Crystal record: V2Ta3C5 (C2/m)

This crystal was modelled from Zr2Ta3C5 (C2/m; itself made from TaC by substitution) by replacing Zr by Ti, then replacing Ti by V.

How was it computed?
Structure relaxed by r2SCAN in the program VASP. Relaxed separately: PBE (GPAW) and the machine-learned potential PET-MAD-S 1.6.

Computing times, on virtual CPUs of a shared server
Method | k-points | One run
r2SCAN (VASP) | 9×9×7 | not given
r2SCAN (GPAW) | 9×9×7 | 13 min on 8 CPUs
PBE (GPAW) | 9×9×7 | 2.6 min on 8 CPUs
PET-MAD-S 1.6 | n/a | under 1 s on 1 CPU
One run is the wall time to compute the 10-atom cell from scratch, at fixed geometry with those k-points, plus any analysis of its bands, orbitals and charges, which differs between methods.

The density of states is a broadened average over interpolated bands, and can be 20% or more from the value at the Fermi level itself. The formation energy's elemental references include diamond-cubic C.

Where are the atoms?
data_V2Ta3C5
_symmetry_space_group_name_H-M 'C2/m'
_symmetry_Int_Tables_number 12
_cell_length_a 9.736
_cell_length_b 4.372
_cell_length_c 6.886
_cell_angle_alpha 90
_cell_angle_beta 134.79
_cell_angle_gamma 90
loop_
_atom_site_label
_atom_site_fract_x
_atom_site_fract_y
_atom_site_fract_z
C1 0.0968 0 0.7917
C2 0.2991 0 0.4048
C3 0 0.5 0
V1 0.1924 0 0.5901
Ta1 0 0 0
Ta2 0.4033 0 0.2024

What does the calculation predict?
Property | Method and value
Formation energy (eV/atom) | r2SCAN gives −0.636, PBE gives −0.547, PET-MAD-S 1.6 gives −0.669
Volume per atom (Å³) | r2SCAN gives 10.40, PBE gives 10.49, PET-MAD-S 1.6 gives 10.33
Bulk modulus (GPa) | PET-MAD-S 1.6 gives 243
Density of states at E_F (states/eV per atom) | r2SCAN gives 0.46, PBE gives 0.49

It has no band gap in r2SCAN, and the states at the Fermi level are mainly V d and Ta d.

What is known of its stability?
At 0 K, PET-MAD-S 1.6 finds no imaginary vibration in a supercell of 80 atoms.